Tetragonal SnVGe2 from first principles

SnVGe2 was modelled from SnSiGe2 (P-4m2; itself made from SiGe by substitution) by replacing Si by V.

Method
The geometry is from PBEsol (GPAW, 550 eV cutoff) under symmetry constraints.

Computing times, on virtual CPUs of a shared server
Method | k-points | One run
PBEsol (GPAW) | 9×9×6 | 2.4 min on 2 CPUs
HSE06 (VASP) | 5×5×4 | not given
One run is the wall time to compute the 4-atom cell from scratch, at fixed geometry with those k-points, plus any analysis of its bands, orbitals and charges, which differs between methods.

A machine-learned potential finds that this structure, once disturbed, distorts and gains at least 427 meV per atom. The density of states is a broadened average over interpolated bands, and can be 20% or more from the value at the Fermi level itself. The Fermi velocity is from interpolated bands, which at times puts it 10 to 20% too low. Bulk SnVGe2 was computed with parallel spins. At its relaxed geometry under PBEsol, the lower of two antiparallel starts ends within 15 meV per magnetic atom, so the true order is left open.

Structure
The crystal is tetragonal (P-4m2). Its primitive cell in POSCAR format:
SnVGe2
1.0
4.2283 0 0
0 4.2283 0
0 0 5.6656
V Ge Sn
1 2 1
Direct
0 0 0
0.5 0 0.2093
0 0.5 0.7907
0.5 0.5 0.5

Properties
Property | PBEsol
Formation energy (eV/atom) | 0.559
Spin moment per atom (μB) | 0.23
Volume per atom (Å³) | 25.32
Density of states at E_F (states/eV per atom) | 0.82
Mean Fermi velocity (10⁵ m/s) | 2.1

It has no band gap in PBEsol, and the states at the Fermi level are mainly V d. The machine-learned potential SevenNet-0 has no result, as its cell changes shape by over a third as it relaxes.

Stability
In PBEsol it is unstable against its elements.